Relaxed structures: In2Ga3AlAs6

Biaxial strain was applied to In2Ga3AlAs6 in the (0001) plane. Positive strain is tensile. Indices refer to the conventional cell of the ordered crystal (P3m1). The atoms and the rest of the lattice relaxed, so that the only stress is the imposed one.

In2Ga3AlAs6 (P3m1), -0.5% biaxial strain in the (0001) plane, relaxed in PBEsol (VASP):
{"group": "P3m1", "cell": {"a": 4.085, "c": 20.23}, "sites": [["Al", "1a", 0, 0, 0.0066], ["As", "1a", 0, 0, 0.3656], ["As", "1a", 0, 0, 0.8857], ["As", "1b", "1/3", "2/3", 0.2055], ["As", "1b", "1/3", "2/3", 0.7052], ["As", "1c", "2/3", "1/3", 0.0449], ["As", "1c", "2/3", "1/3", 0.5459], ["Ga", "1b", "1/3", "2/3", 0.3268], ["Ga", "1c", "2/3", "1/3", 0.1666], ["Ga", "1c", "2/3", "1/3", 0.6667], ["In", "1a", 0, 0, 0.4954], ["In", "1b", "1/3", "2/3", 0.8351]]}

In2Ga3AlAs6 (P3m1), +0.5% biaxial strain in the (0001) plane, relaxed in PBEsol (VASP):
{"group": "P3m1", "cell": {"a": 4.126, "c": 20.127}, "sites": [["Al", "1a", 0, 0, 0.0067], ["As", "1a", 0, 0, 0.3654], ["As", "1a", 0, 0, 0.8851], ["As", "1b", "1/3", "2/3", 0.2052], ["As", "1b", "1/3", "2/3", 0.705], ["As", "1c", "2/3", "1/3", 0.0444], ["As", "1c", "2/3", "1/3", 0.5455], ["Ga", "1b", "1/3", "2/3", 0.3272], ["Ga", "1c", "2/3", "1/3", 0.1668], ["Ga", "1c", "2/3", "1/3", 0.667], ["In", "1a", 0, 0, 0.496], ["In", "1b", "1/3", "2/3", 0.8356]]}

In2Ga3AlAs6 (P3m1), +1% biaxial strain in the (0001) plane, relaxed in PBEsol (VASP):
{"group": "P3m1", "cell": {"a": 4.147, "c": 20.07}, "sites": [["Al", "1a", 0, 0, 0.0068], ["As", "1a", 0, 0, 0.3653], ["As", "1a", 0, 0, 0.8848], ["As", "1b", "1/3", "2/3", 0.2051], ["As", "1b", "1/3", "2/3", 0.7048], ["As", "1c", "2/3", "1/3", 0.0442], ["As", "1c", "2/3", "1/3", 0.5453], ["Ga", "1b", "1/3", "2/3", 0.3274], ["Ga", "1c", "2/3", "1/3", 0.1669], ["Ga", "1c", "2/3", "1/3", 0.6672], ["In", "1a", 0, 0, 0.4964], ["In", "1b", "1/3", "2/3", 0.8358]]}

In2Ga3AlAs6 (P3m1), +1% biaxial strain in the (0001) plane, other dimensions held, relaxed in PBEsol (VASP):
{"group": "P3m1", "cell": {"a": 4.147, "c": 20.18}, "sites": [["Al", "1a", 0, 0, 0.0067], ["As", "1a", 0, 0, 0.3654], ["As", "1a", 0, 0, 0.885], ["As", "1b", "1/3", "2/3", 0.2052], ["As", "1b", "1/3", "2/3", 0.705], ["As", "1c", "2/3", "1/3", 0.0443], ["As", "1c", "2/3", "1/3", 0.5454], ["Ga", "1b", "1/3", "2/3", 0.3272], ["Ga", "1c", "2/3", "1/3", 0.1668], ["Ga", "1c", "2/3", "1/3", 0.667], ["In", "1a", 0, 0, 0.4962], ["In", "1b", "1/3", "2/3", 0.8357]]}
